Relaxed structures: MgPd5

Biaxial strain was applied to MgPd5 in the (001) plane. Positive strain is tensile. The atoms and the rest of the lattice relaxed, so that the only stress is the imposed one.

MgPd5 (Cmmm), relaxed in PBEsol (our DFT code):
{"group": "Cmmm", "cell": {"a": 3.856, "b": 11.754, "c": 3.903}, "sites": [["Mg", "2a", 0, 0, 0], ["Pd", "2c", 0, 0.5, 0.5], ["Pd", "4i", 0, 0.3337, 0], ["Pd", "4j", 0, 0.1673, 0.5]]}

MgPd5 (Cmmm), relaxed in LDA (VASP):
{"group": "Cmmm", "cell": {"a": 3.822, "b": 11.65, "c": 3.865}, "sites": [["Mg", "2a", 0, 0, 0], ["Pd", "2c", 0, 0.5, 0.5], ["Pd", "4i", 0, 0.3339, 0], ["Pd", "4j", 0, 0.1673, 0.5]]}

MgPd5 (Cmmm), relaxed in rMS-RPBEl (VASP):
{"group": "Cmmm", "cell": {"a": 3.884, "b": 11.844, "c": 3.92}, "sites": [["Mg", "2a", 0, 0, 0], ["Pd", "2c", 0, 0.5, 0.5], ["Pd", "4i", 0, 0.3339, 0], ["Pd", "4j", 0, 0.1677, 0.5]]}

MgPd5 (Cmmm), relaxed in r2SCAN+SOC (our DFT code):
{"group": "Cmmm", "cell": {"a": 3.862, "b": 11.865, "c": 3.943}, "sites": [["Mg", "2a", 0, 0, 0], ["Pd", "2c", 0, 0.5, 0.5], ["Pd", "4i", 0, 0.3341, 0], ["Pd", "4j", 0, 0.1667, 0.5]]}

MgPd5 (Cmmm), relaxed in HSE06 (our DFT code):
{"group": "Cmmm", "cell": {"a": 3.814, "b": 12.024, "c": 3.955}, "sites": [["Mg", "2a", 0, 0, 0], ["Pd", "2c", 0, 0.5, 0.5], ["Pd", "4i", 0, 0.3337, 0], ["Pd", "4j", 0, 0.1661, 0.5]]}

MgPd5 (Cmmm), relaxed in HISS (our DFT code):
{"group": "Cmmm", "cell": {"a": 3.804, "b": 12.09, "c": 3.942}, "sites": [["Mg", "2a", 0, 0, 0], ["Pd", "2c", 0, 0.5, 0.5], ["Pd", "4i", 0, 0.3339, 0], ["Pd", "4j", 0, 0.1659, 0.5]]}

MgPd5 (Cmmm), relaxed in AM05 (SIESTA):
{"group": "Cmmm", "cell": {"a": 3.842, "b": 11.733, "c": 3.896}, "sites": [["Mg", "2a", 0, 0, 0], ["Pd", "2c", 0, 0.5, 0.5], ["Pd", "4i", 0, 0.3332, 0], ["Pd", "4j", 0, 0.1675, 0.5]]}

MgPd5 (Cmmm), -1.2% biaxial strain in the (001) plane, relaxed in r2SCAN (our DFT code):
{"group": "Cmmm", "cell": {"a": 3.814, "b": 11.724, "c": 4.008}, "sites": [["Mg", "2a", 0, 0, 0], ["Pd", "2c", 0, 0.5, 0.5], ["Pd", "4i", 0, 0.3345, 0], ["Pd", "4j", 0, 0.1667, 0.5]]}

MgPd5 (Cmmm), -1.2% biaxial strain in the (001) plane, relaxed in PBEsol (our DFT code):
{"group": "Cmmm", "cell": {"a": 3.809, "b": 11.613, "c": 3.966}, "sites": [["Mg", "2a", 0, 0, 0], ["Pd", "2c", 0, 0.5, 0.5], ["Pd", "4i", 0, 0.334, 0], ["Pd", "4j", 0, 0.1673, 0.5]]}

MgPd5 (Cmmm), -1.2% biaxial strain in the (001) plane, relaxed in rMS-RPBEl (VASP):
{"group": "Cmmm", "cell": {"a": 3.837, "b": 11.702, "c": 3.983}, "sites": [["Mg", "2a", 0, 0, 0], ["Pd", "2c", 0, 0.5, 0.5], ["Pd", "4i", 0, 0.3341, 0], ["Pd", "4j", 0, 0.1675, 0.5]]}

MgPd5 (Cmmm), -1.2% biaxial strain in the (001) plane, relaxed in r2SCAN+SOC (our DFT code):
{"group": "Cmmm", "cell": {"a": 3.815, "b": 11.723, "c": 4.007}, "sites": [["Mg", "2a", 0, 0, 0], ["Pd", "2c", 0, 0.5, 0.5], ["Pd", "4i", 0, 0.3345, 0], ["Pd", "4j", 0, 0.1668, 0.5]]}

MgPd5 (Cmmm), -1.2% biaxial strain in the (001) plane, relaxed in HSE06 (our DFT code):
{"group": "Cmmm", "cell": {"a": 3.768, "b": 11.878, "c": 4.025}, "sites": [["Mg", "2a", 0, 0, 0], ["Pd", "2c", 0, 0.5, 0.5], ["Pd", "4i", 0, 0.3343, 0], ["Pd", "4j", 0, 0.1664, 0.5]]}

MgPd5 (Cmmm), -1.2% biaxial strain in the (001) plane, relaxed in HISS (our DFT code):
{"group": "Cmmm", "cell": {"a": 3.758, "b": 11.946, "c": 4.017}, "sites": [["Mg", "2a", 0, 0, 0], ["Pd", "2c", 0, 0.5, 0.5], ["Pd", "4i", 0, 0.3345, 0], ["Pd", "4j", 0, 0.1662, 0.5]]}

MgPd5 (Cmmm), -1.2% biaxial strain in the (001) plane, relaxed in AM05 (SIESTA):
{"group": "Cmmm", "cell": {"a": 3.796, "b": 11.593, "c": 3.961}, "sites": [["Mg", "2a", 0, 0, 0], ["Pd", "2c", 0, 0.5, 0.5], ["Pd", "4i", 0, 0.3336, 0], ["Pd", "4j", 0, 0.1675, 0.5]]}

MgPd5 (Cmmm), +1.2% biaxial strain in the (001) plane, relaxed in r2SCAN (our DFT code):
{"group": "Cmmm", "cell": {"a": 3.906, "b": 12.009, "c": 3.876}, "sites": [["Mg", "2a", 0, 0, 0], ["Pd", "2c", 0, 0.5, 0.5], ["Pd", "4i", 0, 0.3339, 0], ["Pd", "4j", 0, 0.1666, 0.5]]}

MgPd5 (Cmmm), +1.2% biaxial strain in the (001) plane, relaxed in PBEsol (our DFT code):
{"group": "Cmmm", "cell": {"a": 3.902, "b": 11.895, "c": 3.837}, "sites": [["Mg", "2a", 0, 0, 0], ["Pd", "2c", 0, 0.5, 0.5], ["Pd", "4i", 0, 0.3335, 0], ["Pd", "4j", 0, 0.1674, 0.5]]}

MgPd5 (Cmmm), +1.2% biaxial strain in the (001) plane, relaxed in rMS-RPBEl (VASP):
{"group": "Cmmm", "cell": {"a": 3.931, "b": 11.986, "c": 3.856}, "sites": [["Mg", "2a", 0, 0, 0], ["Pd", "2c", 0, 0.5, 0.5], ["Pd", "4i", 0, 0.3339, 0], ["Pd", "4j", 0, 0.1678, 0.5]]}

MgPd5 (Cmmm), +1.2% biaxial strain in the (001) plane, relaxed in r2SCAN+SOC (our DFT code):
{"group": "Cmmm", "cell": {"a": 3.908, "b": 12.008, "c": 3.876}, "sites": [["Mg", "2a", 0, 0, 0], ["Pd", "2c", 0, 0.5, 0.5], ["Pd", "4i", 0, 0.3339, 0], ["Pd", "4j", 0, 0.1666, 0.5]]}

MgPd5 (Cmmm), +1.2% biaxial strain in the (001) plane, relaxed in HSE06 (our DFT code):
{"group": "Cmmm", "cell": {"a": 3.859, "b": 12.167, "c": 3.885}, "sites": [["Mg", "2a", 0, 0, 0], ["Pd", "2c", 0, 0.5, 0.5], ["Pd", "4i", 0, 0.3332, 0], ["Pd", "4j", 0, 0.1659, 0.5]]}

MgPd5 (Cmmm), +1.2% biaxial strain in the (001) plane, relaxed in HISS (our DFT code):
{"group": "Cmmm", "cell": {"a": 3.849, "b": 12.236, "c": 3.87}, "sites": [["Mg", "2a", 0, 0, 0], ["Pd", "2c", 0, 0.5, 0.5], ["Pd", "4i", 0, 0.3334, 0], ["Pd", "4j", 0, 0.1657, 0.5]]}

MgPd5 (Cmmm), +1.2% biaxial strain in the (001) plane, relaxed in AM05 (SIESTA):
{"group": "Cmmm", "cell": {"a": 3.888, "b": 11.874, "c": 3.831}, "sites": [["Mg", "2a", 0, 0, 0], ["Pd", "2c", 0, 0.5, 0.5], ["Pd", "4i", 0, 0.3331, 0], ["Pd", "4j", 0, 0.1676, 0.5]]}

MgPd5 (Cmmm), +2.4% biaxial strain in the (001) plane, relaxed in r2SCAN (our DFT code):
{"group": "Cmmm", "cell": {"a": 3.953, "b": 12.151, "c": 3.804}, "sites": [["Mg", "2a", 0, 0, 0], ["Pd", "2c", 0, 0.5, 0.5], ["Pd", "4i", 0, 0.3338, 0], ["Pd", "4j", 0, 0.1666, 0.5]]}

MgPd5 (Cmmm), +2.4% biaxial strain in the (001) plane, relaxed in PBEsol (our DFT code):
{"group": "Cmmm", "cell": {"a": 3.948, "b": 12.036, "c": 3.77}, "sites": [["Mg", "2a", 0, 0, 0], ["Pd", "2c", 0, 0.5, 0.5], ["Pd", "4i", 0, 0.3334, 0], ["Pd", "4j", 0, 0.1675, 0.5]]}

MgPd5 (Cmmm), +2.4% biaxial strain in the (001) plane, relaxed in LDA (VASP):
{"group": "Cmmm", "cell": {"a": 3.914, "b": 11.93, "c": 3.733}, "sites": [["Mg", "2a", 0, 0, 0], ["Pd", "2c", 0, 0.5, 0.5], ["Pd", "4i", 0, 0.3335, 0], ["Pd", "4j", 0, 0.1674, 0.5]]}

MgPd5 (Cmmm), +2.4% biaxial strain in the (001) plane, relaxed in rMS-RPBEl (VASP):
{"group": "Cmmm", "cell": {"a": 3.977, "b": 12.128, "c": 3.787}, "sites": [["Mg", "2a", 0, 0, 0], ["Pd", "2c", 0, 0.5, 0.5], ["Pd", "4i", 0, 0.3339, 0], ["Pd", "4j", 0, 0.168, 0.5]]}

MgPd5 (Cmmm), +2.4% biaxial strain in the (001) plane, relaxed in r2SCAN+SOC (our DFT code):
{"group": "Cmmm", "cell": {"a": 3.954, "b": 12.15, "c": 3.804}, "sites": [["Mg", "2a", 0, 0, 0], ["Pd", "2c", 0, 0.5, 0.5], ["Pd", "4i", 0, 0.3337, 0], ["Pd", "4j", 0, 0.1666, 0.5]]}

MgPd5 (Cmmm), +2.4% biaxial strain in the (001) plane, relaxed in HSE06 (our DFT code):
{"group": "Cmmm", "cell": {"a": 3.905, "b": 12.311, "c": 3.813}, "sites": [["Mg", "2a", 0, 0, 0], ["Pd", "2c", 0, 0.5, 0.5], ["Pd", "4i", 0, 0.3328, 0], ["Pd", "4j", 0, 0.1657, 0.5]]}

MgPd5 (Cmmm), +2.4% biaxial strain in the (001) plane, relaxed in HISS (our DFT code):
{"group": "Cmmm", "cell": {"a": 3.895, "b": 12.381, "c": 3.797}, "sites": [["Mg", "2a", 0, 0, 0], ["Pd", "2c", 0, 0.5, 0.5], ["Pd", "4i", 0, 0.3329, 0], ["Pd", "4j", 0, 0.1655, 0.5]]}

MgPd5 (Cmmm), +2.4% biaxial strain in the (001) plane, relaxed in AM05 (SIESTA):
{"group": "Cmmm", "cell": {"a": 3.934, "b": 12.015, "c": 3.761}, "sites": [["Mg", "2a", 0, 0, 0], ["Pd", "2c", 0, 0.5, 0.5], ["Pd", "4i", 0, 0.3329, 0], ["Pd", "4j", 0, 0.1676, 0.5]]}

MgPd5 (Cmmm), +2.4% biaxial strain in the (001) plane, other dimensions held, relaxed in r2SCAN (our DFT code):
{"group": "Cmmm", "cell": {"a": 3.953, "b": 12.151, "c": 3.943}, "sites": [["Mg", "2a", 0, 0, 0], ["Pd", "2c", 0, 0.5, 0.5], ["Pd", "4i", 0, 0.3337, 0], ["Pd", "4j", 0, 0.1669, 0.5]]}

MgPd5 (Cmmm), +2.4% biaxial strain in the (001) plane, other dimensions held, relaxed in PBEsol (our DFT code):
{"group": "Cmmm", "cell": {"a": 3.948, "b": 12.036, "c": 3.903}, "sites": [["Mg", "2a", 0, 0, 0], ["Pd", "2c", 0, 0.5, 0.5], ["Pd", "4i", 0, 0.3331, 0], ["Pd", "4j", 0, 0.1679, 0.5]]}

MgPd5 (Cmmm), +2.4% biaxial strain in the (001) plane, other dimensions held, relaxed in rMS-RPBEl (VASP):
{"group": "Cmmm", "cell": {"a": 3.977, "b": 12.128, "c": 3.92}, "sites": [["Mg", "2a", 0, 0, 0], ["Pd", "2c", 0, 0.5, 0.5], ["Pd", "4i", 0, 0.3335, 0], ["Pd", "4j", 0, 0.1682, 0.5]]}

MgPd5 (Cmmm), +2.4% biaxial strain in the (001) plane, other dimensions held, relaxed in r2SCAN+SOC (our DFT code):
{"group": "Cmmm", "cell": {"a": 3.954, "b": 12.15, "c": 3.943}, "sites": [["Mg", "2a", 0, 0, 0], ["Pd", "2c", 0, 0.5, 0.5], ["Pd", "4i", 0, 0.3336, 0], ["Pd", "4j", 0, 0.167, 0.5]]}

MgPd5 (Cmmm), +2.4% biaxial strain in the (001) plane, other dimensions held, relaxed in HSE06 (our DFT code):
{"group": "Cmmm", "cell": {"a": 3.905, "b": 12.311, "c": 3.955}, "sites": [["Mg", "2a", 0, 0, 0], ["Pd", "2c", 0, 0.5, 0.5], ["Pd", "4i", 0, 0.3331, 0], ["Pd", "4j", 0, 0.1661, 0.5]]}

MgPd5 (Cmmm), +2.4% biaxial strain in the (001) plane, other dimensions held, relaxed in HISS (our DFT code):
{"group": "Cmmm", "cell": {"a": 3.895, "b": 12.381, "c": 3.942}, "sites": [["Mg", "2a", 0, 0, 0], ["Pd", "2c", 0, 0.5, 0.5], ["Pd", "4i", 0, 0.3333, 0], ["Pd", "4j", 0, 0.1659, 0.5]]}

MgPd5 (Cmmm), +2.4% biaxial strain in the (001) plane, other dimensions held, relaxed in AM05 (SIESTA):
{"group": "Cmmm", "cell": {"a": 3.934, "b": 12.015, "c": 3.897}, "sites": [["Mg", "2a", 0, 0, 0], ["Pd", "2c", 0, 0.5, 0.5], ["Pd", "4i", 0, 0.3326, 0], ["Pd", "4j", 0, 0.1681, 0.5]]}
